Relaxed structures: Pb2HfTiO6

In Pb2HfTiO6, every Ti atom was replaced by Zr or Sn. Each began in the structure of Pb2HfTiO6, and the atoms and the lattice relaxed within its symmetry.

Pb2HfZrO6 (P4/mmm), unstable to distortion according to a learned potential, relaxed in PBE (VASP):
{"group": "P4/mmm", "cell": {"a": 4.169, "c": 8.342}, "sites": [["Hf", "1d", 0.5, 0.5, 0.5], ["O", "2e", 0, 0.5, 0.5], ["O", "2f", 0, 0.5, 0], ["O", "2h", 0.5, 0.5, 0.2517], ["Pb", "2g", 0, 0, 0.2514], ["Zr", "1c", 0.5, 0.5, 0]]}

Pb2HfZrO6 (P4/mmm), held on the lattice of Pb2HfTiO6, relaxed in PBE (VASP):
{"group": "P4/mmm", "cell": {"a": 4.082, "c": 8.076}, "sites": [["Hf", "1d", 0.5, 0.5, 0.5], ["O", "2e", 0, 0.5, 0.5], ["O", "2f", 0, 0.5, 0], ["O", "2h", 0.5, 0.5, 0.2513], ["Pb", "2g", 0, 0, 0.2508], ["Zr", "1c", 0.5, 0.5, 0]]}
